NbWRhAl (P4mm)

This crystal was built from NbRuRhAl (P4mm; itself made from RuAl by substitution) by replacing Ru by W.

Structure relaxed by r2SCAN in our DFT code. Relaxed separately: PBEsol (our DFT code).

Computing times, on virtual CPUs of a shared Intel Xeon (Granite Rapids) server
Method | k-points | One run
r2SCAN (our DFT code) | 13×13×6 | 99 s on 1 CPU
r2SCAN (VASP) | 13×13×6 | not given
PBEsol (our DFT code) | 13×13×6 | 69 s on 1 CPU
r2SCAN+SOC (our DFT code) | 13×13×6 | 7.1 min on 1 CPU
One run is the wall time to compute the 4-atom cell from scratch, at fixed geometry with those k-points, plus any analysis of its bands, orbitals and charges, which differs between methods.

The plasma energy is the unscreened one, from the bands' slopes on the Fermi surface, which was sampled on a fine grid of its own, and not on the k-mesh. It is not the plasmon's energy, which is shifted by transitions between bands. Among metals that have been measured, Drude fits to optical data mostly come within 10% of such values for simple and noble metals. They are up to about 40% lower for transition metals and their compounds, and lower still for strongly correlated ones. The mean over directions is a root mean square, and can be far from the value in any one direction: here the values in the basal plane and along c differ by a factor of up to 1.6. Spin-orbit coupling can matter with W: in tests on metals with 5d elements, it lowered the plasma energy by 5% typically and 17% at most. The product ρλ of resistivity and mean free path follows from the Fermi surface alone, which was sampled on a fine grid of its own, and not on the k-mesh. It assumes one mean free path λ for all electrons, and gives neither ρ nor λ by itself. The smaller it is, the less resistivity a thin film's or wire's surfaces add. As a guide to real films it is rough: among metals that have been measured, fits to resistivity against thickness match it for some, and are larger for most, at times tenfold. The mean over directions is a harmonic one, and can be far from the value in any one direction: here the values in the basal plane and along c differ by a factor of up to 2.0. Spin-orbit coupling can matter with W: in tests on W and Pt, it raised ρλ by 10 to 25%.

Tetragonal, P4mm (No. 99), with a = 3.192 Å, c = 6.090 Å
Al 1a (0, 0, 0.003)
Nb 1a (0, 0, 0.507)
W 1b (1/2, 1/2, 0.754)
Rh 1b (1/2, 1/2, 0.236)

Property | r2SCAN | PBEsol
Formation energy (eV/atom) | −0.296 | −0.261
Volume per atom (Å³) | 15.51 | 15.29
Drude plasma energy (mean over directions), in eV | 4.16 | 4.17
Resistivity times mean free path, ρλ (mean over directions), in 10⁻¹⁶ Ω m² | 11.2 | 10.8

It has no band gap in r2SCAN, and the states at the Fermi level are mainly W d and Nb d.

At 0 K, the machine-learned potential PET-OMat-S finds no imaginary vibration in a supercell of 16 atoms.